Relaxed structures: CaMgIn

In CaMgIn at 2 GPa, every In atom was replaced by Al or Pb. Each began in the structure of CaMgIn, and the atoms and the lattice relaxed at 2 GPa within its symmetry.

CaMgIn (P4/nmm), at 2 GPa, relaxed in rMS-RPBEl (VASP):
{"group": "P4/nmm", "origin": 2, "cell": {"a": 4.485, "c": 8.211}, "sites": [["Ca", "2c", 0.25, 0.25, 0.6522], ["In", "2c", 0.25, 0.25, 0.2442], ["Mg", "2a", 0.25, 0.75, 0]]}

CaMgIn (P4/nmm), at 2 GPa, relaxed in LDA (CP2K):
{"group": "P4/nmm", "origin": 2, "cell": {"a": 4.348, "c": 7.972}, "sites": [["Ca", "2c", 0.25, 0.25, 0.6507], ["In", "2c", 0.25, 0.25, 0.249], ["Mg", "2a", 0.25, 0.75, 0]]}

CaMgAl (P4/nmm), at 2 GPa, relaxed in r2SCAN (our DFT code):
{"group": "P4/nmm", "origin": 2, "cell": {"a": 4.317, "c": 8.055}, "sites": [["Al", "2c", 0.25, 0.25, 0.2407], ["Ca", "2c", 0.25, 0.25, 0.6503], ["Mg", "2a", 0.25, 0.75, 0]]}

CaMgAl (P4/nmm), at 2 GPa, relaxed in PBEsol (our DFT code):
{"group": "P4/nmm", "origin": 2, "cell": {"a": 4.278, "c": 8.0}, "sites": [["Al", "2c", 0.25, 0.25, 0.2427], ["Ca", "2c", 0.25, 0.25, 0.6487], ["Mg", "2a", 0.25, 0.75, 0]]}

CaMgAl (P4/nmm), at 2 GPa, relaxed in HSE06 (our DFT code):
{"group": "P4/nmm", "origin": 2, "cell": {"a": 4.321, "c": 8.078}, "sites": [["Al", "2c", 0.25, 0.25, 0.2401], ["Ca", "2c", 0.25, 0.25, 0.6485], ["Mg", "2a", 0.25, 0.75, 0]]}

CaMgPb (P4/nmm), at 2 GPa, relaxed in r2SCAN (our DFT code):
{"group": "P4/nmm", "origin": 2, "cell": {"a": 4.594, "c": 7.663}, "sites": [["Ca", "2c", 0.25, 0.25, 0.6616], ["Mg", "2a", 0.25, 0.75, 0], ["Pb", "2c", 0.25, 0.25, 0.2447]]}

CaMgPb (P4/nmm), at 2 GPa, relaxed in PBEsol (our DFT code):
{"group": "P4/nmm", "origin": 2, "cell": {"a": 4.549, "c": 7.658}, "sites": [["Ca", "2c", 0.25, 0.25, 0.6621], ["Mg", "2a", 0.25, 0.75, 0], ["Pb", "2c", 0.25, 0.25, 0.2481]]}

CaMgPb (P4/nmm), at 2 GPa, relaxed in rMS-RPBEl (VASP):
{"group": "P4/nmm", "origin": 2, "cell": {"a": 4.638, "c": 7.805}, "sites": [["Ca", "2c", 0.25, 0.25, 0.6619], ["Mg", "2a", 0.25, 0.75, 0], ["Pb", "2c", 0.25, 0.25, 0.2443]]}

CaMgPb (P4/nmm), at 2 GPa, relaxed in r2SCAN+SOC (our DFT code):
{"group": "P4/nmm", "origin": 2, "cell": {"a": 4.576, "c": 7.667}, "sites": [["Ca", "2c", 0.25, 0.25, 0.6608], ["Mg", "2a", 0.25, 0.75, 0], ["Pb", "2c", 0.25, 0.25, 0.2449]]}

CaMgPb (P4/nmm), at 2 GPa, relaxed in HSE06 (our DFT code):
{"group": "P4/nmm", "origin": 2, "cell": {"a": 4.601, "c": 7.686}, "sites": [["Ca", "2c", 0.25, 0.25, 0.6613], ["Mg", "2a", 0.25, 0.75, 0], ["Pb", "2c", 0.25, 0.25, 0.2439]]}

CaMgPb (P4/nmm), at 2 GPa, relaxed in LDA (CP2K):
{"group": "P4/nmm", "origin": 2, "cell": {"a": 4.493, "c": 7.58}, "sites": [["Ca", "2c", 0.25, 0.25, 0.6613], ["Mg", "2a", 0.25, 0.75, 0], ["Pb", "2c", 0.25, 0.25, 0.2491]]}
